Computed properties of BiSb2Au3F18 (Immm)

BiSb2Au3F18 was built from SbAuF6 (Fm-3m) by replacing 33.3% of the Sb by Bi in an ordered pattern.

VASP relaxed the cell in PBEsol, with PBE PAW potentials (F, Sb, Au, Bi_d), a 520 eV cutoff, Gaussian smearing of 0.1 eV. A copy was also relaxed with the machine-learned potential PET-MAD-S 1.6.

Computing times, on virtual CPUs of a shared AMD EPYC server
Method | k-points | One run
PBEsol (VASP) | 6×6×6 | 8.2 min on 16 CPUs
r2SCAN (VASP) | 6×6×6 | 18 min on 16 CPUs
HSE06 (VASP) | 3×3×3 | 1.9 h on 16 CPUs
PET-MAD-S 1.6 | n/a | under 1 s on 1 CPU
One run is the wall time to compute the 24-atom cell from scratch, at fixed geometry with those k-points, plus any analysis of its bands, orbitals and charges, which differs between methods.

A machine-learned potential finds that this structure, once disturbed, distorts and gains at least 10 meV per atom.

Orthorhombic, Immm (No. 71), with a = 6.017 Å, b = 8.604 Å, c = 19.158 Å
F 8m (0.244, 0, 0.0817), 8m (0.272, 0, 0.3767), 8m (0.275, 0, 0.2342), 4h (0, 0.237, 1/2), 8l (0, 0.279, 0.1981)
Bi 2b (1/2, 0, 0)
Sb 4j (0, 1/2, 0.1916)
Au 4i (0, 0, 0.1587), 2c (0, 0, 1/2)

Bi has 6 F at 2.20 to 2.26 Å; Sb has 6 F at 1.90 to 1.96 Å.

Property | Method and value
Formation energy (eV/atom) | PBEsol gives −1.730, PET-MAD-S 1.6 gives −1.881
Volume per atom (Å³) | PBEsol gives 20.66, PET-MAD-S 1.6 gives 21.44

It has no band gap in PBEsol.

At 0 K, PET-MAD-S 1.6 finds it unstable, with imaginary vibration at the zone centre (down to 26i cm⁻¹).